Relaxed structures: Cd3ZnS3Se

In Cd3ZnS3Se, one Zn atom in 4 was replaced by Li or Ag. All runs used one cell of 32 atoms, in which the atoms and the lattice relaxed.

Cd3ZnS3Se (Pm), relaxed in PBEsol (VASP):
{"group": "Pm", "cell": {"a": 6.676, "b": 4.09, "c": 7.09, "beta": 90.18}, "sites": [["Cd", "1a", 0.4956, 0, 0.6599], ["Cd", "1b", 0.5098, 0.5, 0.1715], ["Cd", "1b", 0.9959, 0.5, 0.8266], ["S", "1a", 0.1168, 0, 0.6501], ["S", "1a", 0.6468, 0, 0.3348], ["S", "1b", 0.6173, 0.5, 0.8317], ["Se", "1b", 0.1148, 0.5, 0.1828], ["Zn", "1a", 0.9951, 0, 0.3427]]}

Li substituting for Zn in Cd3ZnS3Se (Pm), 1 in 4, relaxed in PBEsol (VASP):
32
Lattice="-6.6956 0 7.0809 6.7047 0 7.0894 -6.7001 8.1524 -0.0042" pbc="T T T"
S -2.546 2.055 1.185
Cd -3.378 4.085 2.41
S 0.756 0 2.462
Zn -0.058 0 4.637
S -2.376 0 4.709
S 4.297 0 4.718
Zn -6.726 4.066 4.669
S -2.352 4.087 4.715
Zn -0.026 4.087 4.673
Se 0.759 2.029 5.785
Se -5.9 2.085 5.808
Se -5.941 6.123 5.781
Cd 3.402 2.012 5.866
Cd -3.295 2.056 5.88
Cd -9.996 6.096 5.876
Cd -3.299 6.14 5.862
S -2.545 2.025 8.285
Cd -0.013 2.006 8.32
Cd -6.711 2.069 8.285
S -9.245 6.127 8.281
Cd -6.713 6.147 8.316
S -2.541 6.097 8.27
Cd -0.011 6.083 8.289
Cd -3.406 0 9.53
S 0.835 0 9.525
Cd 3.324 0 9.469
Cd -3.374 4.068 9.496
S -5.903 4.091 9.577
S 0.797 4.061 9.581
Li -0.042 0 11.72
S -2.348 4.065 11.8
Se -5.895 6.068 12.893

Ag substituting for Zn in Cd3ZnS3Se (Pm), 1 in 4, spin-polarized, relaxed in PBEsol (VASP):
32
Lattice="-6.7249 0 7.0868 6.7146 0 7.0771 -6.7198 8.1974 0.0049" pbc="T T T"
S -2.553 2.078 1.187
S 0.742 0 2.449
Cd -3.393 4.109 2.413
Zn -0.061 0 4.634
S -2.387 0 4.709
S 4.224 0 4.732
Zn -6.761 4.103 4.664
S -2.366 4.119 4.716
Zn -0.041 4.094 4.66
Se 0.735 2.041 5.781
Se -5.891 2.142 5.829
Se -5.985 6.157 5.786
Cd 3.375 2.049 5.869
Cd -3.266 2.068 5.876
Cd -9.986 6.13 5.881
Cd -3.344 6.149 5.874
S -2.569 2.033 8.298
Cd -0.038 2.036 8.316
Cd -6.753 2.083 8.307
S -2.558 6.119 8.269
Cd -0.033 6.115 8.302
S -9.288 6.164 8.303
Cd -6.758 6.161 8.321
Cd 3.372 0 9.443
Cd -3.448 0 9.51
S 0.866 0 9.459
Cd -3.398 4.088 9.494
S -5.932 4.116 9.576
S 0.787 4.082 9.571
Ag -0.04 0 11.74
S -2.371 4.078 11.798
Se -5.896 6.055 12.911
